Crystal record: Hf2RuVO8 (Cmm2)

This crystal was derived from Hf2TiVO8 (Cmm2; itself made from TiO2 by substitution) by replacing Ti by Ru.

PBEsol: plane-wave DFT (VASP), gave the structure
MACE-MPA-0: machine-learned potential, relaxed for itself

Computing times, on virtual CPUs of a shared server
Method | k-points | One run
PBEsol (VASP) | 7×7×5 | 3.2 min on 4 CPUs
SCAN (VASP) | 7×7×5 | 31 min on 6 CPUs
MACE-MPA-0 | n/a | under 1 s on 1 CPU
One run is the wall time to compute the 12-atom cell from scratch, at fixed geometry with those k-points, plus any analysis of its bands, orbitals and charges, which differs between methods.

PBEsol often misses the gap of magnetic compounds like this one. The density of states is a broadened average over interpolated bands, and can be 20% or more from the value at the Fermi level itself. The spins were started parallel, and another order may lie lower. A review of the runs doubts the density of states, as the average over energy may be far from the value at the Fermi level itself, and can even change the other way.

{"space_group": "Cmm2 (No. 35)", "abc_angstrom": [6.612, 6.676, 6.065], "angles": [90, 90, 90], "sites": [["O", "4e", 0, 0.3045, 0.2399], ["O", "4d", 0.2003, 0, 0.9738], ["O", "4e", 0, 0.2865, 0.7559], ["O", "4d", 0.1909, 0, 0.5168], ["Ru", "2b", 0, 0.5, 0.9882], ["V", "2a", 0, 0, 0.7689], ["Hf", "2a", 0, 0, 0.2602], ["Hf", "2b", 0, 0.5, 0.5099]]}

Property | PBEsol | MACE-MPA-0
Formation energy (eV/atom) | −2.646 | n/a
Spin moment per atom (μB) | 0.07 | n/a
Volume per atom (Å³) | 11.16 | 11.76
Bulk modulus (GPa) | n/a | 198
Density of states within 0.4 eV of E_F (states/eV per atom) | 0.37 | n/a

It has no band gap in PBEsol, and the states at the Fermi level are mainly Ru d, O p and V d.

At 0 K, MACE-MPA-0 finds no imaginary vibration in a supercell of 48 atoms.